Relaxed structures: Cd4SSeTe2

In Cd4SSeTe2, every Cd atom was replaced by Zn or Hg. Each began in the structure of Cd4SSeTe2, and the atoms and the lattice relaxed within its symmetry.

Cd4SSeTe2 (P3m1), relaxed in r2SCAN (VASP):
{"group": "P3m1", "cell": {"a": 4.446, "c": 29.03}, "sites": [["Cd", "1a", 0, 0, 0.1417], ["Cd", "1a", 0, 0, 0.3711], ["Cd", "1a", 0, 0, 0.6167], ["Cd", "1a", 0, 0, 0.8717], ["Cd", "1c", "2/3", "1/3", 0.0066], ["Cd", "1c", "2/3", "1/3", 0.2516], ["Cd", "1c", "2/3", "1/3", 0.5067], ["Cd", "1c", "2/3", "1/3", 0.7362], ["S", "1a", 0, 0, 0.2294], ["S", "1c", "2/3", "1/3", 0.5944], ["Se", "1a", 0, 0, 0.7085], ["Se", "1c", "2/3", "1/3", 0.3434], ["Te", "1a", 0, 0, 0.469], ["Te", "1a", 0, 0, 0.969], ["Te", "1c", "2/3", "1/3", 0.104], ["Te", "1c", "2/3", "1/3", 0.8341]]}

Zn4SSeTe2 (P3m1), relaxed in r2SCAN (VASP):
{"group": "P3m1", "cell": {"a": 4.117, "c": 27.006}, "sites": [["S", "1a", 0, 0, 0.2281], ["S", "1c", "2/3", "1/3", 0.5935], ["Se", "1a", 0, 0, 0.7082], ["Se", "1c", "2/3", "1/3", 0.343], ["Te", "1a", 0, 0, 0.4693], ["Te", "1a", 0, 0, 0.9692], ["Te", "1c", "2/3", "1/3", 0.1038], ["Te", "1c", "2/3", "1/3", 0.8345], ["Zn", "1a", 0, 0, 0.1418], ["Zn", "1a", 0, 0, 0.3714], ["Zn", "1a", 0, 0, 0.6171], ["Zn", "1a", 0, 0, 0.8719], ["Zn", "1c", "2/3", "1/3", 0.0066], ["Zn", "1c", "2/3", "1/3", 0.2518], ["Zn", "1c", "2/3", "1/3", 0.5072], ["Zn", "1c", "2/3", "1/3", 0.7365]]}

Hg4SSeTe2 (P3m1), relaxed in r2SCAN (VASP):
{"group": "P3m1", "cell": {"a": 4.471, "c": 29.292}, "sites": [["Hg", "1a", 0, 0, 0.1405], ["Hg", "1a", 0, 0, 0.3721], ["Hg", "1a", 0, 0, 0.6169], ["Hg", "1a", 0, 0, 0.8725], ["Hg", "1c", "2/3", "1/3", 0.0068], ["Hg", "1c", "2/3", "1/3", 0.2514], ["Hg", "1c", "2/3", "1/3", 0.5063], ["Hg", "1c", "2/3", "1/3", 0.7375], ["S", "1a", 0, 0, 0.2279], ["S", "1c", "2/3", "1/3", 0.5941], ["Se", "1a", 0, 0, 0.7091], ["Se", "1c", "2/3", "1/3", 0.3431], ["Te", "1a", 0, 0, 0.4691], ["Te", "1a", 0, 0, 0.969], ["Te", "1c", "2/3", "1/3", 0.1029], ["Te", "1c", "2/3", "1/3", 0.835]]}

Hg4SSeTe2 (P3m1), relaxed in PBE (VASP):
{"group": "P3m1", "cell": {"a": 4.525, "c": 29.639}, "sites": [["Hg", "1a", 0, 0, 0.1401], ["Hg", "1a", 0, 0, 0.3722], ["Hg", "1a", 0, 0, 0.6172], ["Hg", "1a", 0, 0, 0.8726], ["Hg", "1c", "2/3", "1/3", 0.0066], ["Hg", "1c", "2/3", "1/3", 0.2514], ["Hg", "1c", "2/3", "1/3", 0.5061], ["Hg", "1c", "2/3", "1/3", 0.738], ["S", "1a", 0, 0, 0.2274], ["S", "1c", "2/3", "1/3", 0.5938], ["Se", "1a", 0, 0, 0.7093], ["Se", "1c", "2/3", "1/3", 0.343], ["Te", "1a", 0, 0, 0.4691], ["Te", "1a", 0, 0, 0.9691], ["Te", "1c", "2/3", "1/3", 0.1027], ["Te", "1c", "2/3", "1/3", 0.8354]]}

Hg4SSeTe2 (P3m1), held on the lattice of Cd4SSeTe2, relaxed in r2SCAN (VASP):
{"group": "P3m1", "cell": {"a": 4.446, "c": 29.031}, "sites": [["Hg", "1a", 0, 0, 0.1407], ["Hg", "1a", 0, 0, 0.3719], ["Hg", "1a", 0, 0, 0.6165], ["Hg", "1a", 0, 0, 0.8724], ["Hg", "1c", "2/3", "1/3", 0.0068], ["Hg", "1c", "2/3", "1/3", 0.2511], ["Hg", "1c", "2/3", "1/3", 0.5063], ["Hg", "1c", "2/3", "1/3", 0.7372], ["S", "1a", 0, 0, 0.2284], ["S", "1c", "2/3", "1/3", 0.5944], ["Se", "1a", 0, 0, 0.709], ["Se", "1c", "2/3", "1/3", 0.3432], ["Te", "1a", 0, 0, 0.4691], ["Te", "1a", 0, 0, 0.969], ["Te", "1c", "2/3", "1/3", 0.103], ["Te", "1c", "2/3", "1/3", 0.8349]]}

Hg4SSeTe2 (P3m1), held on the lattice of Cd4SSeTe2, relaxed in PBE (VASP):
{"group": "P3m1", "cell": {"a": 4.487, "c": 29.323}, "sites": [["Hg", "1a", 0, 0, 0.1404], ["Hg", "1a", 0, 0, 0.372], ["Hg", "1a", 0, 0, 0.6167], ["Hg", "1a", 0, 0, 0.8725], ["Hg", "1c", "2/3", "1/3", 0.0067], ["Hg", "1c", "2/3", "1/3", 0.2512], ["Hg", "1c", "2/3", "1/3", 0.5062], ["Hg", "1c", "2/3", "1/3", 0.7376], ["S", "1a", 0, 0, 0.228], ["S", "1c", "2/3", "1/3", 0.5942], ["Se", "1a", 0, 0, 0.7092], ["Se", "1c", "2/3", "1/3", 0.3432], ["Te", "1a", 0, 0, 0.4691], ["Te", "1a", 0, 0, 0.969], ["Te", "1c", "2/3", "1/3", 0.1029], ["Te", "1c", "2/3", "1/3", 0.8351]]}
